Relaxed structures: Fe2Co3Ni3

In Fe2Co3Ni3, every Fe atom was replaced by Mo or W. Each began in the structure of Fe2Co3Ni3, and the atoms and the lattice relaxed within its symmetry.

Mo2Co3Ni3 (Pmmm), held on the lattice of Fe2Co3Ni3, relaxed in PBEsol:
{"group": "Pmmm", "cell": {"a": 3.486, "b": 3.509, "c": 6.931}, "sites": [["Co", "1f", 0.5, 0.5, 0], ["Co", "2s", 0.5, 0, 0.2513], ["Mo", "1a", 0, 0, 0], ["Mo", "1c", 0, 0, 0.5], ["Ni", "1h", 0.5, 0.5, 0.5], ["Ni", "2r", 0, 0.5, 0.2507]]}
